Magnetic moments of Fe2NiV6O18 (P-1)

The starting structure is that of NiV2O6 (P-1), with the Ni on one of its sites replaced by Fe.

Method
VASP relaxed the atoms and the lattice in PBE+U, with PBE PAW potentials (O, V_pv, Fe_pv, Ni_pv), a 520 eV cutoff, Gaussian smearing of 0.05 eV, U = 3.25 eV on V d, U = 5.3 eV on Fe d, U = 6.2 eV on Ni d and 5×3×3 k-points along the computed cell's own vectors. r2SCAN was run once at that geometry, with no U, from the same starting spins. The spins are collinear and spin–orbit coupling is left out, so no moment has an orbital part. An atom's moment is the part within a sphere round it, so the atoms' moments needn't add up to the cell's. In a test, such moments on V to Ni lay typically 0.2 to 0.4 μB from measured ordered moments. In a test, a search of spin orders like the one below ended with antiparallel spins for three in four known antiferromagnets, and with parallel ones for seven in eight ferromagnets.

Computing times, on virtual CPUs of a shared server
Method | k-points | Work | Runs | Total CPU time
PBE+U (VASP) | 5×3×3 | 1 cell of 27 atoms, relaxed | 11 | 76 h
r2SCAN (VASP) | 5×3×3 | 1 cell of 27 atoms, fixed geometry | 1 | 17 h
A total includes any relaxation, mostly from another method's geometry, and further runs for band edges, spin states, other properties or references, whose cells and meshes can differ.

The PBE+U formation energy is against the pure elements, each relaxed by the same method but with no U on V, Fe or Ni. It includes the fitted corrections of Wang et al. (2021) that the Materials Project uses: −0.687 eV for each O, −1.700 eV for each V, −2.256 eV for each Fe and −2.541 eV for each Ni. In a test on known compounds, such values lay typically 0.05 eV per atom from measured enthalpies, and over 0.18 in one case of ten. It doesn't show whether the crystal is stable against other compounds.

Structure
The crystal is triclinic (P-1). Its 27-atom cell in fractional coordinates:
a, b, c = 4.911, 7.346, 9.061 Å; α, β, γ = 102.05°, 90.48°, 93.36°
O 0.8066 0.4747 0.2466
O 0.1934 0.5253 0.7534
O 0.3057 0.5311 0.4221
O 0.6943 0.4689 0.5779
O 0.304 0.5289 0.0875
O 0.696 0.4711 0.9125
O 0.3677 0.2231 0.2029
O 0.6323 0.7769 0.7971
O 0.6628 0.8305 0.1019
O 0.335 0.1655 0.4863
O 0.665 0.8345 0.5137
O 0.1782 0.8469 0.636
O 0.8218 0.1531 0.364
O 0.8975 0.1778 0.6976
O 0.1025 0.8222 0.3024
O 0.8245 0.158 0.0212
O 0.1755 0.842 0.9788
O 0.3372 0.1695 0.8981
V 0.8768 0.4159 0.7366
V 0.1232 0.5841 0.2634
V 0.5413 0.2875 0.3953
V 0.4587 0.7125 0.6047
V 0.5412 0.2906 0.033
V 0.4588 0.7094 0.967
Fe 0.9838 0.9808 0.8303
Fe 0.0162 0.0192 0.1697
Ni 0 0 0.5

Spin moments in μB, in the same order of atoms:
PBE+U: 0.00 0.00 0.00 0.00 0.00 0.00 0.00 0.00 −0.01 0.00 0.00 0.01 0.01 0.01 0.01 −0.01 −0.01 −0.01 0.08 0.08 0.11 0.11 0.14 0.14 3.72 3.72 1.77
r2SCAN: 0.01 0.01 0.01 0.01 0.01 0.01 0.05 0.05 0.07 0.06 0.06 0.09 0.09 0.06 0.06 0.11 0.11 0.07 0.02 0.02 −0.07 −0.07 −0.16 −0.16 3.82 3.82 1.65

Results
Net spin moment of the 27-atom cell: PBE+U gives 10.00 μB, r2SCAN gives 10.00 μB
Formation energy: PBE+U gives −2.144 eV/atom
Volume: PBE+U gives 11.82 Å³ per atom

In PBE+U the state given has parallel spins, and a gap at the computed k-points. Its spins started with sizes of 3 μB on V, 5 μB on Fe and 1 μB on Ni. The crystal was first relaxed from a start with parallel spins, and one other pattern of signs was then tried at that geometry. The first state is the one given. The other had antiparallel spins that don't cancel, with a net moment of 2.00 μB for this cell, and lay 4 meV per atom of Fe or Ni above it. So small a difference leaves the true order open. The relaxation kept the symmetry of the atoms and their starting spins. Any distortions of under 0.02 Å were then averaged out.